Relaxed structures: Ag2Nb4O11

In Ag2Nb4O11, one O atom in 22 (site 5 of 5) was replaced by N or Cl. All runs used one cell of 34 atoms, in which the atoms and the lattice relaxed.

Ag2Nb4O11 (R3c), relaxed in r2SCAN (VASP):
{"group": "R3c", "cell": {"a": 6.208, "c": 37.245}, "sites": [["Ag", "6a", 0, 0, 0.1738], ["Ag", "6a", 0, 0, 0.3324], ["Nb", "6a", 0, 0, 0.0051], ["Nb", "18b", 0.0328, 0.337, 0.5862], ["O", "6a", 0, 0, 0.0919], ["O", "6a", 0, 0, 0.4061], ["O", "18b", 0.0013, 0.249, 0.7506], ["O", "18b", 0.0288, 0.2787, 0.5305], ["O", "18b", 0.0917, 0.3895, 0.6356]]}

Ag2Nb4O11 (R3c), relaxed in PBEsol (VASP):
{"group": "R3c", "cell": {"a": 6.166, "c": 37.237}, "sites": [["Ag", "6a", 0, 0, 0.1668], ["Ag", "6a", 0, 0, 0.3256], ["Nb", "6a", 0, 0, 0.495], ["Nb", "18b", 0.004, 0.3686, 0.7472], ["O", "6a", 0, 0, 0.0948], ["O", "6a", 0, 0, 0.4079], ["O", "18b", 0.0344, 0.2759, 0.031], ["O", "18b", 0.0787, 0.3871, 0.1362], ["O", "18b", 0.0831, 0.415, 0.9161]]}

N substituting for O (site 5 of 5) in Ag2Nb4O11 (R3c), 1 in 22, spin-polarized, relaxed in r2SCAN (VASP):
{"group": "R3", "cell": {"a": 6.225, "c": 37.315}, "sites": [["Ag", "3a", 0, 0, 0.1555], ["Ag", "3a", 0, 0, 0.3264], ["Ag", "3a", 0, 0, 0.6676], ["Ag", "3a", 0, 0, 0.826], ["N", "3a", 0, 0, 0.0973], ["Nb", "3a", 0, 0, 0.4962], ["Nb", "3a", 0, 0, 0.9948], ["Nb", "9b", 0.0032, 0.3658, 0.7468], ["Nb", "9b", 0.0035, 0.639, 0.2475], ["O", "3a", 0, 0, 0.4095], ["O", "3a", 0, 0, 0.5938], ["O", "3a", 0, 0, 0.9085], ["O", "9b", 0.0338, 0.7576, 0.5316], ["O", "9b", 0.0377, 0.2768, 0.031], ["O", "9b", 0.0775, 0.3939, 0.1371], ["O", "9b", 0.0843, 0.6969, 0.6364], ["O", "9b", 0.0868, 0.4185, 0.9166], ["O", "9b", 0.0871, 0.6684, 0.4156]]}

N substituting for O (site 5 of 5) in Ag2Nb4O11 (R3c), 1 in 22, spin-polarized, relaxed in PBEsol (VASP):
{"group": "R3", "cell": {"a": 6.173, "c": 37.406}, "sites": [["Ag", "3a", 0, 0, 0.1551], ["Ag", "3a", 0, 0, 0.3259], ["Ag", "3a", 0, 0, 0.6664], ["Ag", "3a", 0, 0, 0.8236], ["N", "3a", 0, 0, 0.0986], ["Nb", "3a", 0, 0, 0.4963], ["Nb", "3a", 0, 0, 0.9949], ["Nb", "9b", 0.0038, 0.6358, 0.2475], ["Nb", "9b", 0.0058, 0.3716, 0.7467], ["O", "3a", 0, 0, 0.411], ["O", "3a", 0, 0, 0.595], ["O", "3a", 0, 0, 0.9081], ["O", "9b", 0.0308, 0.7577, 0.5317], ["O", "9b", 0.0396, 0.2789, 0.0308], ["O", "9b", 0.0689, 0.3935, 0.1375], ["O", "9b", 0.0798, 0.6931, 0.6365], ["O", "9b", 0.0834, 0.6681, 0.4153], ["O", "9b", 0.0836, 0.415, 0.9167]]}

Cl substituting for O (site 5 of 5) in Ag2Nb4O11 (R3c), 1 in 22, spin-polarized, relaxed in r2SCAN (VASP):
{"group": "R3", "cell": {"a": 6.392, "c": 36.541}, "sites": [["Ag", "3a", 0, 0, 0.169], ["Ag", "3a", 0, 0, 0.3355], ["Ag", "3a", 0, 0, 0.672], ["Ag", "3a", 0, 0, 0.8153], ["Cl", "3a", 0, 0, 0.8864], ["Nb", "3a", 0, 0, 0.5], ["Nb", "3a", 0, 0, 0.9987], ["Nb", "9b", 0.0019, 0.6442, 0.7502], ["Nb", "9b", 0.0362, 0.35, 0.2525], ["O", "3a", 0, 0, 0.094], ["O", "3a", 0, 0, 0.4098], ["O", "3a", 0, 0, 0.5982], ["O", "9b", 0.001, 0.2402, 0.7507], ["O", "9b", 0.0452, 0.7655, 0.0324], ["O", "9b", 0.0878, 0.6919, 0.1372], ["O", "9b", 0.1036, 0.6836, 0.9249], ["O", "9b", 0.1096, 0.3913, 0.6368], ["O", "9b", 0.11, 0.4031, 0.2012]]}

Cl substituting for O (site 5 of 5) in Ag2Nb4O11 (R3c), 1 in 22, spin-polarized, relaxed in PBEsol (VASP):
{"group": "R3", "cell": {"a": 6.334, "c": 36.564}, "sites": [["Ag", "3a", 0, 0, 0.1855], ["Ag", "3a", 0, 0, 0.3288], ["Ag", "3a", 0, 0, 0.6634], ["Ag", "3a", 0, 0, 0.8296], ["Cl", "3a", 0, 0, 0.115], ["Nb", "3a", 0, 0, 0.0002], ["Nb", "3a", 0, 0, 0.4993], ["Nb", "9b", 0.0132, 0.3149, 0.414], ["Nb", "9b", 0.0271, 0.6921, 0.5827], ["O", "3a", 0, 0, 0.4019], ["O", "3a", 0, 0, 0.59], ["O", "3a", 0, 0, 0.9057], ["O", "9b", 0.016, 0.768, 0.7423], ["O", "9b", 0.0245, 0.7528, 0.5295], ["O", "9b", 0.0414, 0.2654, 0.4656], ["O", "9b", 0.0535, 0.2762, 0.0301], ["O", "9b", 0.0914, 0.4235, 0.916], ["O", "9b", 0.0989, 0.7135, 0.6344]]}
